Relaxed structures: TaN

In TaN, every N atom was replaced by C, P or As. Each began in the structure of TaN, and the atoms and the lattice relaxed within its symmetry.

TaN (P-6m2), relaxed in revTPSS (VASP):
{"group": "P-6m2", "cell": {"a": 2.935, "c": 2.892}, "sites": [["N", "1e", "2/3", "1/3", 0], ["Ta", "1b", 0, 0, 0.5]]}

TaN (P-6m2), relaxed in optB88-vdW (CP2K):
{"group": "P-6m2", "cell": {"a": 2.945, "c": 2.893}, "sites": [["N", "1e", "2/3", "1/3", 0], ["Ta", "1b", 0, 0, 0.5]]}

TaAs (P-6m2), relaxed in revTPSS (VASP):
{"group": "P-6m2", "cell": {"a": 3.368, "c": 3.475}, "sites": [["As", "1e", "2/3", "1/3", 0], ["Ta", "1b", 0, 0, 0.5]]}

TaAs (P-6m2), relaxed in optB88-vdW (CP2K):
{"group": "P-6m2", "cell": {"a": 3.434, "c": 3.486}, "sites": [["As", "1e", "2/3", "1/3", 0], ["Ta", "1b", 0, 0, 0.5]]}

TaC (P-6m2), held on the lattice of TaN, relaxed in optB88-vdW (CP2K):
{"group": "P-6m2", "cell": {"a": 2.945, "c": 2.893}, "sites": [["C", "1e", "2/3", "1/3", 0], ["Ta", "1b", 0, 0, 0.5]]}
